Relaxed structures: Zn2AsBr

Biaxial strain was applied to Zn2AsBr in the (11-20) plane. Positive strain is tensile. Indices refer to the conventional cell of the ordered crystal (P3m1). The atoms and the rest of the lattice relaxed, so that the only stress is the imposed one.

Zn2AsBr (P3m1), relaxed in LDA (VASP):
{"group": "P3m1", "cell": {"a": 4.054, "c": 6.663}, "sites": [["As", "1a", 0, 0, 0.8997], ["Br", "1c", "2/3", "1/3", 0.3708], ["Zn", "1a", 0, 0, 0.5506], ["Zn", "1c", "2/3", "1/3", 0.9306]]}

Zn2AsBr (P3m1), -3% biaxial strain in the (11-20) plane, relaxed in LDA (VASP):
{"group": "Cm", "cell": {"a": 6.811, "b": 4.163, "c": 6.464, "beta": 90.0}, "sites": [["As", "2a", 0.0156, 0, 0.9043], ["Br", "2a", 0.1554, 0.5, 0.3677], ["Zn", "2a", 0.1728, 0.5, 0.9317], ["Zn", "2a", 0.4894, 0.5, 0.548]]}

Zn2AsBr (P3m1), -1.5% biaxial strain in the (11-20) plane, relaxed in LDA (VASP):
{"group": "Cm", "cell": {"a": 6.916, "b": 4.11, "c": 6.564, "beta": 90.0}, "sites": [["As", "2a", 0.007, 0, 0.9023], ["Br", "2a", 0.1626, 0.5, 0.369], ["Zn", "2a", 0.1685, 0.5, 0.9308], ["Zn", "2a", 0.4952, 0.5, 0.5497]]}

Zn2AsBr (P3m1), +1.5% biaxial strain in the (11-20) plane, relaxed in LDA (VASP):
{"group": "Cm", "cell": {"a": 7.127, "b": 4.005, "c": 6.764, "beta": 90.0}, "sites": [["As", "2a", 0.0052, 0, 0.1022], ["Br", "2a", 0.3317, 0, 0.6263], ["Zn", "2a", 0.3339, 0, 0.0734], ["Zn", "2a", 0.4958, 0.5, 0.4464]]}

Zn2AsBr (P3m1), +3% biaxial strain in the (11-20) plane, relaxed in LDA (VASP):
{"group": "Cm", "cell": {"a": 7.232, "b": 3.97, "c": 6.864, "beta": 90.0}, "sites": [["As", "2a", 0.0092, 0, 0.1042], ["Br", "2a", 0.3317, 0, 0.6227], ["Zn", "2a", 0.335, 0, 0.0775], ["Zn", "2a", 0.4907, 0.5, 0.4439]]}

Zn2AsBr (P3m1), +3% biaxial strain in the (11-20) plane, other dimensions held, relaxed in LDA (VASP):
{"group": "Cm", "cell": {"a": 7.232, "b": 4.054, "c": 6.864, "beta": 90.0}, "sites": [["As", "2a", 0.0056, 0, 0.1039], ["Br", "2a", 0.3334, 0, 0.6205], ["Zn", "2a", 0.3342, 0, 0.0796], ["Zn", "2a", 0.4935, 0.5, 0.4443]]}
